Relaxed structures: La2PtZn3Ga4

One point defect at a time was put into La2PtZn3Ga4: Zn-on-La antisite; Zn interstitial; Ga interstitial. The perfect cell has 30 atoms. Its lattice was held, and the atoms relaxed.

La2PtZn3Ga4 (P-4m2), relaxed in r2SCAN:
{"group": "P-4m2", "cell": {"a": 4.296, "c": 10.561}, "sites": [["Ga", "1c", 0.5, 0.5, 0.5], ["Ga", "1d", 0, 0, 0.5], ["Ga", "2g", 0, 0.5, 0.1289], ["La", "2g", 0, 0.5, 0.7528], ["Pt", "1a", 0, 0, 0], ["Zn", "1b", 0.5, 0.5, 0], ["Zn", "2g", 0, 0.5, 0.3659]]}

La2PtZn3Ga4 (P-4m2), relaxed in PBEsol:
{"group": "P-4m2", "cell": {"a": 4.249, "c": 10.507}, "sites": [["Ga", "1c", 0.5, 0.5, 0.5], ["Ga", "1d", 0, 0, 0.5], ["Ga", "2g", 0, 0.5, 0.1306], ["La", "2g", 0, 0.5, 0.7527], ["Pt", "1a", 0, 0, 0], ["Zn", "1b", 0.5, 0.5, 0], ["Zn", "2g", 0, 0.5, 0.3654]]}

La2PtZn3Ga4 (P-4m2), relaxed in r2SCAN+D3(BJ)-ATM:
{"group": "P-4m2", "cell": {"a": 4.271, "c": 10.543}, "sites": [["Ga", "1c", 0.5, 0.5, 0.5], ["Ga", "1d", 0, 0, 0.5], ["Ga", "2g", 0, 0.5, 0.1297], ["La", "2g", 0, 0.5, 0.7523], ["Pt", "1a", 0, 0, 0], ["Zn", "1b", 0.5, 0.5, 0], ["Zn", "2g", 0, 0.5, 0.3659]]}

A neutral Zn-on-La antisite in La2PtZn3Ga4 (P-4m2), 30-atom cell, relaxed in r2SCAN:
30
Lattice="4.2957 4.2957 0 -4.2957 8.5914 0 0 0 10.5612" pbc="T T T"
Pt 0.12 4.303 0.051
Pt 4.175 4.288 0.051
Zn -2.148 6.444 0.066
Pt 0 8.591 0.054
Ga -2.101 4.242 1.351
Ga -2.195 8.645 1.351
Zn 0 2.148 1.475
Ga 2.148 4.296 1.591
La -0.011 6.434 2.657
La 0.011 10.749 2.657
Zn -2.128 4.274 3.859
Zn -2.168 8.613 3.859
Zn 2.148 4.296 4.017
Ga -0.053 4.306 5.338
Ga -2.148 6.444 5.311
Ga 2.138 6.489 5.33
Ga -4.243 8.581 5.338
Ga 0 8.591 5.297
Ga -2.138 10.693 5.33
Zn 0 2.148 6.72
Zn -0.027 6.47 6.75
Zn 0.027 10.712 6.75
La 2.148 4.296 7.877
La -2.134 4.286 8.036
La -2.162 8.601 8.036
Ga 0 2.148 9.178
Ga -0.046 6.454 9.236
Ga 0.046 10.729 9.236
Zn 2.207 2.283 10.528
Zn 2.088 6.308 10.528

A neutral Zn-on-La antisite in La2PtZn3Ga4 (P-4m2), 30-atom cell, relaxed in PBEsol:
30
Lattice="4.2488 4.2488 0 -4.2488 8.4976 0 0 0 10.5073" pbc="T T T"
Pt 4.137 4.243 0.044
Pt 0.111 4.255 0.044
Zn -2.124 6.373 0.067
Pt 0 8.498 0.054
Ga -2.077 4.196 1.358
Ga -2.172 8.551 1.358
Zn 0 2.124 1.53
Ga 2.124 4.249 1.58
La -0.015 6.37 2.639
La 0.015 10.625 2.639
Zn -2.1 4.223 3.832
Zn -2.149 8.524 3.832
Zn 2.124 4.249 3.981
Ga -0.045 4.265 5.315
Ga -2.124 6.373 5.275
Ga 2.108 6.412 5.31
Ga -4.204 8.481 5.315
Ga 0 8.498 5.261
Ga -2.108 10.583 5.31
Zn 0 2.124 6.692
Zn -0.033 6.404 6.721
Zn 0.033 10.591 6.721
La 2.124 4.249 7.847
La -2.112 4.238 7.989
La -2.137 8.509 7.989
Ga 0 2.124 9.126
Ga -0.05 6.385 9.169
Ga 0.05 10.611 9.169
Zn 2.186 2.242 10.469
Zn 2.063 6.255 10.469

A neutral Zn interstitial in La2PtZn3Ga4 (P-4m2), 30-atom cell, relaxed in r2SCAN:
31
Lattice="4.2957 4.2957 0 -4.2957 8.5914 0 0 0 10.5612" pbc="T T T"
Zn 1 2.252 0.215
Zn -1.043 10.688 0.221
Ga 2.111 4.329 1.235
Ga -2.156 8.606 1.235
Ga 2.126 8.615 1.441
La -0.022 6.468 2.536
La -0.106 2.146 2.878
La 0.062 10.789 2.879
Zn 2.098 4.292 3.764
Zn -2.141 8.643 3.763
Zn 2.126 8.615 3.899
Ga 2.125 2.172 5.218
Ga 4.274 4.32 5.219
Ga 0.001 4.396 5.225
Ga 2.022 6.414 5.214
Ga -2.067 6.521 5.214
Ga -0.045 8.539 5.225
Zn -0.056 2.178 6.464
Zn 0.01 10.758 6.465
Zn -0.023 6.468 6.683
La 2.125 8.616 7.78
La 2.063 4.242 7.873
La -2.11 8.693 7.875
Ga -0.3 2.13 8.835
Ga 0.251 10.804 8.836
Ga -0.023 6.469 9.129
Pt 4.275 4.32 10.371
Pt -0.191 4.38 10.475
Zn -2.181 6.378 10.503
Zn 2.136 6.556 10.502
Pt 0.147 8.557 10.477

A neutral Zn interstitial in La2PtZn3Ga4 (P-4m2), 30-atom cell, relaxed in PBEsol:
31
Lattice="4.2488 4.2488 0 -4.2488 8.4976 0 0 0 10.5073" pbc="T T T"
Zn 0.984 2.229 0.23
Zn -1.025 10.564 0.23
Ga 2.086 4.29 1.235
Ga -2.132 8.503 1.233
Ga 2.103 8.521 1.465
La -0.022 6.397 2.537
La -0.106 2.126 2.86
La 0.061 10.669 2.861
Zn 2.077 4.24 3.731
Zn -2.122 8.554 3.73
Zn 2.102 8.522 3.891
Ga 2.102 2.148 5.19
Ga 0.008 4.343 5.199
Ga 4.227 4.273 5.189
Ga 2.008 6.336 5.187
Ga -2.053 6.459 5.187
Ga -0.053 8.452 5.199
Zn -0.051 2.153 6.437
Zn 0.007 10.642 6.437
Zn -0.023 6.398 6.643
La 2.102 8.522 7.726
La 2.042 4.192 7.838
La -2.086 8.604 7.838
Ga -0.3 2.121 8.786
Ga 0.257 10.677 8.786
Ga -0.022 6.397 9.051
Pt 4.224 4.274 10.302
Pt -0.201 4.341 10.417
Pt 0.157 8.452 10.417
Zn -2.148 6.306 10.454
Zn 2.104 6.486 10.454

A neutral Ga interstitial in La2PtZn3Ga4 (P-4m2), 30-atom cell, relaxed in r2SCAN:
31
Lattice="4.2957 4.2957 0 -4.2957 8.5914 0 0 0 10.5612" pbc="T T T"
Ga 1.054 2.233 0.08
Zn -0.967 10.667 0.238
Ga 2.147 4.319 1.237
Ga -2.105 8.553 1.234
Ga 2.13 8.58 1.427
La -0.008 6.42 2.536
La -0.074 2.109 2.833
La 0.087 10.751 2.894
Zn 2.115 4.246 3.746
Zn -2.119 8.609 3.755
Zn 2.14 8.567 3.882
Ga 4.284 4.295 5.196
Ga 0.013 4.367 5.199
Ga 2.035 6.367 5.185
Ga -2.051 6.482 5.197
Ga -0.029 8.503 5.218
Ga -2.157 10.726 5.202
Zn -0.049 2.152 6.417
Zn 0.024 10.733 6.444
Zn -0.009 6.431 6.663
La 2.123 8.588 7.754
La 2.055 4.179 7.859
La -2.098 8.676 7.864
Ga -0.369 2.073 8.766
Ga 0.265 10.79 8.815
Ga -0.038 6.426 9.107
Pt 0.014 0.02 10.378
Pt 0.16 8.516 10.448
Pt -0.174 4.332 10.469
Zn -2.181 6.337 10.494
Zn 2.114 6.527 10.482

A neutral Ga interstitial in La2PtZn3Ga4 (P-4m2), 30-atom cell, relaxed in PBEsol:
31
Lattice="4.2488 4.2488 0 -4.2488 8.4976 0 0 0 10.5073" pbc="T T T"
Zn -0.852 10.552 0.343
Ga -2.094 8.448 1.229
Ga 2.11 4.267 1.252
Ga 2.098 8.493 1.443
La -0.015 6.347 2.536
La -0.056 2.089 2.748
La 0.095 10.631 2.94
Zn 2.101 4.199 3.719
Zn -2.094 8.519 3.726
Zn 2.122 8.464 3.868
Ga 2.024 6.292 5.149
Ga -0.008 0.029 5.169
Ga 2.088 2.111 5.174
Ga 0.02 4.309 5.163
Ga -2.03 6.414 5.182
Ga -0.032 8.408 5.203
Zn -0.06 2.142 6.402
Zn 0.006 10.628 6.408
Zn -0.005 6.356 6.627
La 2.082 8.505 7.704
La 2.027 4.136 7.805
La -2.091 8.582 7.831
Ga -0.409 2.08 8.725
Ga 0.213 10.672 8.767
Ga -0.043 6.33 9.032
Pt -0.009 0.06 10.316
Pt -0.176 4.263 10.417
Zn -2.161 6.26 10.428
Pt 0.158 8.387 10.382
Ga 1.155 2.215 10.482
Zn 2.076 6.441 10.453

A neutral Ga interstitial in La2PtZn3Ga4 (P-4m2), 30-atom cell, relaxed in r2SCAN+D3(BJ)-ATM:
31
Lattice="4.2715 4.2715 0 -4.2715 8.543 0 0 0 10.5431" pbc="T T T"
Ga 1.068 2.225 0.067
Zn -0.942 10.604 0.255
Ga 2.134 4.291 1.249
Ga -2.096 8.506 1.242
Ga 2.118 8.532 1.427
La -0.009 6.384 2.541
La -0.07 2.098 2.817
La 0.085 10.691 2.897
Zn 2.105 4.223 3.742
Zn -2.108 8.562 3.749
Zn 2.128 8.518 3.871
Ga 2.121 2.123 5.194
Ga 0.012 4.337 5.187
Ga 4.261 4.275 5.189
Ga 2.027 6.333 5.174
Ga -2.044 6.444 5.189
Ga -0.028 8.458 5.209
Zn -0.052 2.141 6.413
Zn 0.02 10.674 6.436
Zn -0.01 6.394 6.646
La 2.108 8.541 7.734
La 2.044 4.156 7.836
La -2.089 8.629 7.844
Ga -0.371 2.068 8.753
Ga 0.255 10.727 8.799
Ga -0.039 6.385 9.073
Pt 0.01 0.027 10.361
Pt 0.157 8.454 10.428
Pt -0.17 4.311 10.452
Zn -2.167 6.309 10.474
Zn 2.096 6.478 10.467
